Relaxed structures: Ti2N

Superlattices of Ti2N and Ti2C were built with (001) interfaces. Each has n planes of N and then n of C, and n was varied. Each stands free: its atoms and lattice relaxed, so the two kinds of layer share one in-plane lattice. The two pure crystals are given unstrained, in the same structure.

Ti2N (I41/amd), relaxed in r2SCAN (VASP):
{"group": "I4_1/amd", "origin": 2, "cell": {"a": 4.135, "c": 8.864}, "sites": [["N", "4b", 0, 0.25, 0.375], ["Ti", "8e", 0, 0.25, 0.1435]]}

Ti2N (I41/amd), relaxed in BEEF-vdW (VASP):
{"group": "I4_1/amd", "origin": 2, "cell": {"a": 4.153, "c": 8.86}, "sites": [["N", "4b", 0, 0.25, 0.375], ["Ti", "8e", 0, 0.25, 0.1428]]}

Ti4CN (I-4m2), 1 + 1 superlattice, relaxed in r2SCAN (VASP):
{"group": "I-4m2", "cell": {"a": 4.185, "c": 8.91}, "sites": [["C", "2c", 0, 0.5, 0.25], ["N", "2b", 0, 0, 0.5], ["Ti", "4e", 0, 0, 0.2678], ["Ti", "4f", 0, 0.5, 0.0158]]}

Ti4CN (I-4m2), 1 + 1 superlattice, relaxed in PBEsol (VASP):
{"group": "I-4m2", "cell": {"a": 4.158, "c": 8.805}, "sites": [["C", "2c", 0, 0.5, 0.25], ["N", "2b", 0, 0, 0.5], ["Ti", "4e", 0, 0, 0.2677], ["Ti", "4f", 0, 0.5, 0.0151]]}

Ti4CN (I-4m2), 1 + 1 superlattice, relaxed in BEEF-vdW (VASP):
{"group": "I-4m2", "cell": {"a": 4.199, "c": 8.892}, "sites": [["C", "2c", 0, 0.5, 0.25], ["N", "2b", 0, 0, 0.5], ["Ti", "4e", 0, 0, 0.267], ["Ti", "4f", 0, 0.5, 0.015]]}

Ti4CN (Pmma), 2 + 2 superlattice, relaxed in r2SCAN (VASP):
{"group": "Pmma", "cell": {"a": 4.184, "b": 4.185, "c": 8.911}, "sites": [["C", "2e", 0.25, 0, 0.8743], ["N", "2f", 0.25, 0.5, 0.6243], ["Ti", "2e", 0.25, 0, 0.1102], ["Ti", "2e", 0.25, 0, 0.6401], ["Ti", "2f", 0.25, 0.5, 0.3931], ["Ti", "2f", 0.25, 0.5, 0.8564]]}

Ti4CN (Pmma), 2 + 2 superlattice, relaxed in PBEsol (VASP):
{"group": "Pmma", "cell": {"a": 4.158, "b": 4.16, "c": 8.8}, "sites": [["C", "2e", 0.25, 0, 0.8746], ["N", "2f", 0.25, 0.5, 0.6246], ["Ti", "2e", 0.25, 0, 0.1111], ["Ti", "2e", 0.25, 0, 0.6394], ["Ti", "2f", 0.25, 0.5, 0.393], ["Ti", "2f", 0.25, 0.5, 0.8567]]}

Ti4CN (Pmma), 2 + 2 superlattice, relaxed in BEEF-vdW (VASP):
{"group": "Pmma", "cell": {"a": 4.2, "b": 4.201, "c": 8.886}, "sites": [["C", "2e", 0.25, 0, 0.8745], ["N", "2f", 0.25, 0.5, 0.6245], ["Ti", "2e", 0.25, 0, 0.1111], ["Ti", "2e", 0.25, 0, 0.6395], ["Ti", "2f", 0.25, 0.5, 0.3921], ["Ti", "2f", 0.25, 0.5, 0.8576]]}

Ti2C (I41/amd), relaxed in r2SCAN (VASP):
{"group": "I4_1/amd", "origin": 2, "cell": {"a": 4.24, "c": 8.934}, "sites": [["C", "4b", 0, 0.25, 0.375], ["Ti", "8e", 0, 0.25, 0.1394]]}

Ti2C (I41/amd), relaxed in BEEF-vdW (VASP):
{"group": "I4_1/amd", "origin": 2, "cell": {"a": 4.252, "c": 8.888}, "sites": [["C", "4b", 0, 0.25, 0.375], ["Ti", "8e", 0, 0.25, 0.1382]]}
